Cubic TiGe2TaO6 from first principles

TiGe2TaO6 was modelled from ScGe2TaO6 (Fm-3m; itself made from ScPb2TaO6 by substitution) by replacing Sc by Ti.

Structure relaxed by PBEsol in the program Quantum ESPRESSO. Relaxed separately: the machine-learned potential SevenNet-l3i5.

Computing times, on virtual CPUs of a shared server
Method | k-points | One run
PBEsol (Quantum ESPRESSO) | 7×7×7 | 2.6 min on 4 CPUs
r2SCAN (VASP) | 7×7×7 | not given
SevenNet-l3i5 | n/a | 1 s on 1 CPU
One run is the wall time to compute the 10-atom cell from scratch, at fixed geometry with those k-points, plus any analysis of its bands, orbitals and charges, which differs between methods.

A machine-learned potential finds that this structure, once disturbed, distorts and gains at least 165 meV per atom. The density of states is a broadened average over interpolated bands, and can be 20% or more from the value at the Fermi level itself.

Property | Method and value
Formation energy (eV/atom) | PBEsol gives −1.985, SevenNet-l3i5 gives −1.947
Volume per atom (Å³) | PBEsol gives 11.99, SevenNet-l3i5 gives 12.40
Density of states at E_F (states/eV per atom) | PBEsol gives 0.43

It has no band gap in PBEsol, and the states at the Fermi level are mainly Ge p and Ti d.

At 0 K, SevenNet-l3i5 finds it unstable, with imaginary vibration at the zone centre (down to 202i cm⁻¹).

{"space_group": "Fm-3m (No. 225)", "abc_angstrom": [7.827, 7.827, 7.827], "angles": [90, 90, 90], "sites": [["O", "24e", 0, 0, 0.248], ["Ti", "4a", 0, 0, 0], ["Ge", "8c", 0.25, 0.25, 0.25], ["Ta", "4b", 0, 0, 0.5]]}